Relaxed structures: B2NP

In B2NP, every P atom was replaced by As or Sb. Each began in the structure of B2NP, and the atoms and the lattice relaxed within its symmetry.

B2NP (P-3m1), unstable to distortion according to a learned potential, relaxed in rVV10:
{"group": "P-3m1", "cell": {"a": 2.637, "c": 14.569}, "sites": [["B", "2c", 0, 0, 0.0565], ["B", "2c", 0, 0, 0.3844], ["N", "2d", "1/3", "2/3", 0.6155], ["P", "2d", "1/3", "2/3", 0.1423]]}

B2NAs (P-3m1), unstable to distortion according to a learned potential, relaxed in rVV10:
{"group": "P-3m1", "cell": {"a": 2.723, "c": 14.858}, "sites": [["As", "2d", "1/3", "2/3", 0.1457], ["B", "2c", 0, 0, 0.0547], ["B", "2c", 0, 0, 0.3869], ["N", "2d", "1/3", "2/3", 0.6131]]}

B2NSb (P-3m1), unstable to distortion according to a learned potential, relaxed in rVV10:
{"group": "P-3m1", "cell": {"a": 2.824, "c": 15.413}, "sites": [["B", "2c", 0, 0, 0.0522], ["B", "2c", 0, 0, 0.3919], ["N", "2d", "1/3", "2/3", 0.6079], ["Sb", "2d", "1/3", "2/3", 0.1668]]}

B2NAs (P-3m1), held on the lattice of B2NP, relaxed in rVV10 (doubtful):
{"group": "P-3m1", "cell": {"a": 2.637, "c": 14.578}, "sites": [["As", "2d", "1/3", "2/3", 0.1583], ["B", "2c", 0, 0, 0.056], ["B", "2c", 0, 0, 0.3884], ["N", "2d", "1/3", "2/3", 0.6115]]}
